Relaxed structures: FeSbO4

The outermost plane of O on both faces of a (110) film of FeSbO4 was replaced by S or Se. The film has 18 atoms in its cell. They relaxed, at the in-plane lattice that an earlier step gave it.

A (110) film of FeSbO4, about 7 Å thick (on the ordered crystal's own axes), spin-polarized, relaxed in PBE (VASP):
18
Lattice="5.6144 0.0006 0 -2.3238 5.1109 0 0 0 19.5168" pbc="T T F"
O 2.159 0.233 6.504
O 3.989 3.023 6.487
Sb 3.594 1.29 7.426
Fe -0.308 3.826 7.525
O -0.247 2.046 8.242
O 1.345 4.509 8.321
O 2.457 2.078 8.888
O -1.559 4.547 8.93
Sb 0.811 1.26 9.758
Fe 2.488 3.864 9.758
O 4.785 0.463 10.587
O 0.875 3.097 10.629
O 3.547 3.091 11.196
O 1.965 0.622 11.275
Fe 3.611 1.303 11.992
Sb -0.314 3.805 12.09
O -0.681 2.062 13.012
O 1.1 4.883 13.029

A (110) film of FeSbO4, about 7 Å thick (on the ordered crystal's own axes), with Se for the outermost O, spin-polarized, relaxed in PBE (VASP):
18
Lattice="5.6144 0.0006 0 -2.3238 5.1109 0 0 0 19.5414" pbc="T T F"
Se 0.162 3.788 5.198
Se 3.562 4.242 5.823
Sb 3.674 1.289 7.35
Fe -0.362 3.999 7.498
O -0.284 2.063 8.233
O 1.37 4.558 8.174
O 2.486 2.045 8.858
O -1.465 4.611 8.901
Sb 0.844 1.31 9.771
Fe 2.495 3.876 9.771
O 4.804 0.576 10.64
O 0.833 3.11 10.684
O 1.995 0.595 11.308
O 3.582 3.134 11.367
Fe 3.79 1.326 12.043
Sb -0.347 3.878 12.191
Se 2.387 4.999 13.718
Se 3.382 1.716 14.344
